Relaxed structures: ScSbSe

In ScSbSe, a fraction x of the Sb atoms was replaced by Bi. Every composition used one cell of 12 atoms with 4 of these sites, and the atoms and the lattice relaxed.

ScSbSe (P4/nmm), relaxed in N12 (VASP):
{"group": "P4/nmm", "origin": 2, "cell": {"a": 3.742, "c": 9.683}, "sites": [["Sb", "2c", 0.25, 0.25, 0.4333], ["Sc", "2c", 0.25, 0.25, 0.118], ["Se", "2c", 0.25, 0.25, 0.8414]]}

ScSbSe (P4/nmm), relaxed in HSE06 (our DFT code):
{"group": "P4/nmm", "origin": 2, "cell": {"a": 3.84, "c": 9.722}, "sites": [["Sb", "2c", 0.25, 0.25, 0.4413], ["Sc", "2c", 0.25, 0.25, 0.1307], ["Se", "2c", 0.25, 0.25, 0.852]]}

Sc4BiSb3Se4 (I4mm), relaxed in PBEsol (our DFT code):
{"group": "I4mm", "cell": {"a": 5.366, "c": 19.597}, "sites": [["Bi", "2a", 0, 0, 0.4654], ["Sb", "2a", 0, 0, 0.9698], ["Sb", "4b", 0, 0.5, 0.0343], ["Sc", "2a", 0, 0, 0.3086], ["Sc", "2a", 0, 0, 0.8128], ["Sc", "4b", 0, 0.5, 0.1879], ["Se", "2a", 0, 0, 0.1726], ["Se", "2a", 0, 0, 0.6752], ["Se", "4b", 0, 0.5, 0.3255]]}

Sc4BiSb3Se4 (I4mm), relaxed in N12 (VASP):
{"group": "I4mm", "cell": {"a": 5.309, "c": 19.596}, "sites": [["Bi", "2a", 0, 0, 0.9643], ["Sb", "2a", 0, 0, 0.4688], ["Sb", "4b", 0, 0.5, 0.036], ["Sc", "2a", 0, 0, 0.3088], ["Sc", "2a", 0, 0, 0.8051], ["Sc", "4b", 0, 0.5, 0.1914], ["Se", "2a", 0, 0, 0.172], ["Se", "2a", 0, 0, 0.6698], ["Se", "4b", 0, 0.5, 0.3283]]}

Sc2BiSbSe2 (P4mm), relaxed in r2SCAN (our DFT code):
{"group": "P4mm", "cell": {"a": 3.868, "c": 10.047}, "sites": [["Bi", "1b", 0.5, 0.5, 0.4386], ["Sb", "1a", 0, 0, 0.569], ["Sc", "1a", 0, 0, 0.8705], ["Sc", "1b", 0.5, 0.5, 0.1238], ["Se", "1a", 0, 0, 0.142], ["Se", "1b", 0.5, 0.5, 0.8561]]}

Sc2BiSbSe2 (P4mm), relaxed in PBEsol (our DFT code):
{"group": "P4mm", "cell": {"a": 3.803, "c": 9.892}, "sites": [["Bi", "1b", 0.5, 0.5, 0.4345], ["Sb", "1a", 0, 0, 0.5731], ["Sc", "1a", 0, 0, 0.8768], ["Sc", "1b", 0.5, 0.5, 0.1178], ["Se", "1a", 0, 0, 0.1498], ["Se", "1b", 0.5, 0.5, 0.848]]}

Sc2BiSbSe2 (P4mm), relaxed in N12 (VASP):
{"group": "P4mm", "cell": {"a": 3.767, "c": 9.907}, "sites": [["Bi", "1b", 0.5, 0.5, 0.4329], ["Sb", "1a", 0, 0, 0.5769], ["Sc", "1a", 0, 0, 0.8831], ["Sc", "1b", 0.5, 0.5, 0.1101], ["Se", "1a", 0, 0, 0.1546], ["Se", "1b", 0.5, 0.5, 0.8424]]}

Sc2BiSbSe2 (P4mm), relaxed in HSE06 (our DFT code):
{"group": "P4mm", "cell": {"a": 3.85, "c": 9.96}, "sites": [["Bi", "1b", 0.5, 0.5, 0.4386], ["Sb", "1a", 0, 0, 0.5694], ["Sc", "1a", 0, 0, 0.873], ["Sc", "1b", 0.5, 0.5, 0.1213], ["Se", "1a", 0, 0, 0.1451], ["Se", "1b", 0.5, 0.5, 0.8526]]}

Sc2BiSbSe2 (P4mm), relaxed in LDA (CP2K):
{"group": "P4mm", "cell": {"a": 3.779, "c": 9.814}, "sites": [["Bi", "1b", 0.5, 0.5, 0.434], ["Sb", "1a", 0, 0, 0.5725], ["Sc", "1a", 0, 0, 0.8754], ["Sc", "1b", 0.5, 0.5, 0.12], ["Se", "1a", 0, 0, 0.1479], ["Se", "1b", 0.5, 0.5, 0.8502]]}

Sc4Bi3SbSe4 (I4mm), relaxed in PBEsol (our DFT code):
{"group": "I4mm", "cell": {"a": 5.39, "c": 19.966}, "sites": [["Bi", "2a", 0, 0, 0.0388], ["Bi", "4b", 0, 0.5, 0.4652], ["Sb", "2a", 0, 0, 0.5348], ["Sc", "2a", 0, 0, 0.1919], ["Sc", "2a", 0, 0, 0.6879], ["Sc", "4b", 0, 0.5, 0.3087], ["Se", "2a", 0, 0, 0.3258], ["Se", "2a", 0, 0, 0.8233], ["Se", "4b", 0, 0.5, 0.1748]]}

Sc4Bi3SbSe4 (I4mm), relaxed in N12 (VASP):
{"group": "I4mm", "cell": {"a": 5.339, "c": 20.06}, "sites": [["Bi", "2a", 0, 0, 0.0408], ["Bi", "4b", 0, 0.5, 0.4639], ["Sb", "2a", 0, 0, 0.5364], ["Sc", "2a", 0, 0, 0.1954], ["Sc", "2a", 0, 0, 0.6918], ["Sc", "4b", 0, 0.5, 0.3047], ["Se", "2a", 0, 0, 0.3281], ["Se", "2a", 0, 0, 0.826], ["Se", "4b", 0, 0.5, 0.1722]]}

ScBiSe (P4/nmm), relaxed in PBEsol (our DFT code):
{"group": "P4/nmm", "origin": 2, "cell": {"a": 3.818, "c": 10.07}, "sites": [["Bi", "2c", 0.25, 0.25, 0.5739], ["Sc", "2c", 0.25, 0.25, 0.8833], ["Se", "2c", 0.25, 0.25, 0.1491]]}

ScBiSe (P4/nmm), relaxed in N12 (VASP):
{"group": "P4/nmm", "origin": 2, "cell": {"a": 3.777, "c": 10.184}, "sites": [["Bi", "2c", 0.25, 0.25, 0.578], ["Sc", "2c", 0.25, 0.25, 0.892], ["Se", "2c", 0.25, 0.25, 0.1536]]}

ScBiSe (P4/nmm), relaxed in HSE06 (our DFT code):
{"group": "P4/nmm", "origin": 2, "cell": {"a": 3.865, "c": 10.146}, "sites": [["Bi", "2c", 0.25, 0.25, 0.5701], ["Sc", "2c", 0.25, 0.25, 0.8801], ["Se", "2c", 0.25, 0.25, 0.1447]]}

ScBiSe (P4/nmm), relaxed in LDA (CP2K):
{"group": "P4/nmm", "origin": 2, "cell": {"a": 3.794, "c": 9.97}, "sites": [["Bi", "2c", 0.25, 0.25, 0.5732], ["Sc", "2c", 0.25, 0.25, 0.8811], ["Se", "2c", 0.25, 0.25, 0.1473]]}
